Crystal record: AgB3S5 (P1)

This crystal was modelled from NaB3S5 (P1) by replacing Na by Ag.

The geometry is from r2SCAN (our DFT code, 500 eV cutoff). Values from the hybrid HSE06 (our DFT code) and PBEsol (our DFT code) follow a separate relaxation.

Computing times, on virtual CPUs of a shared AMD EPYC server
Method | k-points | One run
r2SCAN (our DFT code) | 6×5×5 | 80 s on 1 CPU
PBEsol (our DFT code) | 6×5×5 | 67 s on 1 CPU
r2SCAN+D3(BJ)-ATM (our DFT code) | 6×5×5 | 47 s on 1 CPU
DD-RSH-CAM (our DFT code) | 3×3×3 | 78 s on 1 CPU
HSE06 (our DFT code) | 3×3×3 | 74 s on 1 CPU
One run is the wall time to compute the 9-atom cell from scratch, at fixed geometry with those k-points, plus any analysis of its bands, orbitals and charges, which differs between methods. One run of DD-RSH-CAM (our DFT code) leaves out the run for its permittivity. Semilocal runs correct the energies, forces and stresses of HSE06 (our DFT code) for a coarse k-mesh, and a single run's time leaves them out.

The cell's proportions changed by 22% as it relaxed. The formation energy's elemental references include the S8 molecule. The HSE06 k-mesh is coarse, which can put its gap about 0.05 eV off.

The crystal is triclinic (P1). Its primitive cell in extended XYZ format, in Å:
9
Lattice="5.3809 0.0293 0.1523 2.1599 5.6615 0.1898 2.441 -0.6119 5.5861" pbc="T T T"
B 3.735 3.246 2.325
B 5.213 1.171 3.743
B 6.404 3.914 3.492
Ag 0.56 0.368 0.511
S 4.663 4.55 3.045
S 4.217 1.484 2.229
S 4.99 -0.455 4.585
S 6.392 2.271 4.502
S 7.421 3.707 1.847

Ag has 3 S at 2.51 to 2.64 Å.

Property | r2SCAN | HSE06 | PBEsol
Band gap (eV) | 2.13 | 3.08 | 1.67
Formation energy (eV/atom) | −0.424 | −0.399 | −0.335
Volume per atom (Å³) | 18.68 | 20.09 | 18.12
Mean static permittivity | 7.7 | n/a | 7.9
Bulk modulus (GPa) | n/a | 21 | 26
Harmonic-mean electron mass (m_e) | 0.786 | 0.821 | 0.752

In r2SCAN the gap is nearly direct; the valence edge is mainly S p and Ag d; the conduction edge is mainly B p. Local-orbital LDA in the program SIESTA disagrees on the volume per atom, giving 16.34 Å³. Local-orbital PBEsol in the program CP2K has no result, as its relaxation didn't settle in 14 steps.

At 0 K, r2SCAN finds no imaginary vibration at the zone centre.